Crystal record: Zr2PdCu2 (I4/mmm)

Zr2PdCu2 was built from Sc2PdCu2 (I4/mmm) by replacing Sc by Zr.

Method
PBEsol: plane-wave DFT (our DFT code), gave the structure
r2SCAN: meta-GGA DFT (our DFT code), relaxed for itself
BEEF-vdW: plane-wave DFT (VASP), relaxed for itself

Computing times, on virtual CPUs of a shared AMD EPYC server
Method | k-points | One run
PBEsol (our DFT code) | 12×12×12 | 44 s on 1 CPU
BEEF-vdW (VASP) | 12×12×12 | not given
r2SCAN (our DFT code) | 12×12×12 | 39 s on 1 CPU
PBEsol+DMFT (w2dynamics) | 12×12×12 | not given
One run is the wall time to compute the 5-atom cell from scratch, at fixed geometry with those k-points, plus any analysis of its bands, orbitals and charges, which differs between methods. DMFT's k-points and times are for primitive cells, which can have fewer atoms, and one run covers its bands and all the iterations of its loop.

A machine-learned potential finds that this structure, once disturbed, distorts and gains at least 7 meV per atom. BEEF-vdW is a GGA with nonlocal correlation for dispersion forces, fitted with surface chemistry in mind. The density of states is a broadened average over interpolated bands, and can be 20% or more from the value at the Fermi level itself.

Structure
The crystal is tetragonal (I4/mmm). Its primitive cell in extended XYZ format, in Å:
5
Lattice="0 -3.1016 0 -3.1016 0 0 1.5508 -1.5508 -8.3369" pbc="T T T"
Zr -1.551 -1.551 -1.87
Zr 0 -3.102 -6.467
Cu -1.551 -1.551 -4.742
Cu 0 -3.102 -3.595
Pd 0 0 0

Properties
Formation energy (eV/atom): PBEsol gives −0.300, r2SCAN gives −0.283, BEEF-vdW gives −0.276
Volume per atom (Å³): PBEsol gives 16.04, r2SCAN gives 16.47, BEEF-vdW gives 17.08
Bulk modulus (GPa): PBEsol gives 136, r2SCAN gives 134
Density of states at E_F (states/eV per atom): PBEsol gives 0.84, r2SCAN gives 0.88, BEEF-vdW gives 0.97
Shear modulus (GPa): PBEsol gives 26, r2SCAN gives 18
Highest phonon at Γ (cm⁻¹): PBEsol gives 209, r2SCAN gives 198

It has no band gap in PBEsol, and the states at the Fermi level are mainly Zr d. The hybrid HSE06 in our DFT code has no result, as it relaxes the crystal to another structure. The hybrid HSE03 in our DFT code has no result, as it relaxes the crystal to another structure. Dynamical mean-field theory (PBEsol+DMFT in w2dynamics; U = 5.1 eV and J = 0.7 eV on Pd d) describes the paramagnet at 600 K. Such results depend on U and J. The paramagnet is a Fermi liquid. It has a mass enhancement of 1.0 and no large unscreened d moment.

Stability
At 0 K, PBEsol finds no imaginary vibration at the zone centre.